Relaxed structures: PbHfO3

Films of PbHfO3 with (001) faces were cut to different thicknesses. Each has the bulk's composition, and bare surfaces. Indices refer to the conventional cell of the ordered crystal (Pnma). The in-plane lattice was held at the bulk's, and all atoms relaxed.

The (001) surface of PbHfO3 (Pnma), 5.8 Å film, relaxed in PBEsol (VASP):
20
Lattice="5.7817 0 0 0 8.1627 0 0 0 18.4283" pbc="T T F"
Pb 2.522 6.122 6.934
O 1.478 0.351 6.993
O 1.478 3.73 6.993
Pb 2.996 2.041 7.135
O 0.569 6.122 8.036
O 3.995 4.397 8.263
O 3.995 7.847 8.263
Hf 0.203 0.018 8.403
Hf 0.203 4.063 8.403
O 5.688 2.041 8.92
O 2.797 2.041 9.508
Hf 3.094 0.018 10.025
Hf 3.094 4.063 10.025
O 1.104 4.397 10.165
O 1.104 7.847 10.165
O 3.46 6.122 10.392
Pb 0.105 2.041 11.293
O 4.368 0.351 11.436
O 4.368 3.73 11.436
Pb 5.412 6.122 11.494

The (001) surface of PbHfO3 (Pnma), 8.7 Å film, relaxed in PBEsol (VASP):
30
Lattice="5.7817 0 0 0 8.1627 0 0 0 21.3174" pbc="T T F"
O 1.779 0.135 6.822
O 1.779 3.946 6.822
O 5.586 6.122 7.346
Pb 2.885 2.041 7.515
Pb 3.09 6.122 7.493
Hf 0.176 4.146 7.9
Hf 0.176 8.098 7.9
O 5.726 2.041 8.004
O 4.097 4.415 8.997
O 4.097 7.83 8.997
O 1.174 4.411 9.549
O 1.174 7.833 9.549
O 2.758 2.041 10.138
Pb 0.226 2.041 10.601
Hf 2.891 0 10.659
Hf 2.891 4.081 10.659
Pb 5.555 6.122 10.717
O 3.024 6.122 11.18
O 4.608 0.329 11.768
O 4.608 3.752 11.768
O 1.685 0.333 12.321
O 1.685 3.748 12.321
O 0.056 6.122 13.314
Hf 5.606 0.064 13.417
Hf 5.606 4.017 13.417
Pb 2.692 2.041 13.824
Pb 2.896 6.122 13.802
O 0.196 2.041 13.971
O 4.003 4.216 14.496
O 4.003 8.028 14.496

The (001) surface of PbHfO3 (Pnma), 11.6 Å film, relaxed in PBEsol (VASP):
40
Lattice="5.7817 0 0 0 8.1627 0 0 0 24.2065" pbc="T T F"
O 1.783 0.098 6.819
O 1.783 3.983 6.819
O 5.569 6.122 7.386
Pb 2.859 2.041 7.51
Pb 3.052 6.122 7.464
Hf 0.172 4.134 7.91
Hf 0.172 8.11 7.91
O 5.73 2.041 7.966
O 4.079 4.343 8.965
O 4.079 7.901 8.965
O 1.144 4.37 9.57
O 1.144 7.874 9.57
O 2.745 2.041 10.173
Hf 2.928 0.02 10.609
Hf 2.928 4.061 10.609
Pb 0.131 2.041 10.715
Pb 5.589 6.122 10.748
O 2.94 6.122 11.024
O 4.495 0.318 11.917
O 4.495 3.763 11.917
O 1.604 0.318 12.29
O 1.604 3.763 12.29
O 0.05 6.122 13.183
Pb 3.022 2.041 13.492
Pb 2.699 6.122 13.459
Hf 0.037 0.02 13.598
Hf 0.037 4.061 13.598
O 5.635 2.041 14.033
O 4.034 4.37 14.636
O 4.034 7.874 14.636
O 1.188 4.343 15.242
O 1.188 7.901 15.242
O 2.84 2.041 16.24
Hf 3.063 4.134 16.296
Hf 3.063 8.11 16.296
Pb 5.75 2.041 16.697
Pb 0.161 6.122 16.742
O 2.678 6.122 16.82
O 4.674 0.098 17.388
O 4.674 3.983 17.388
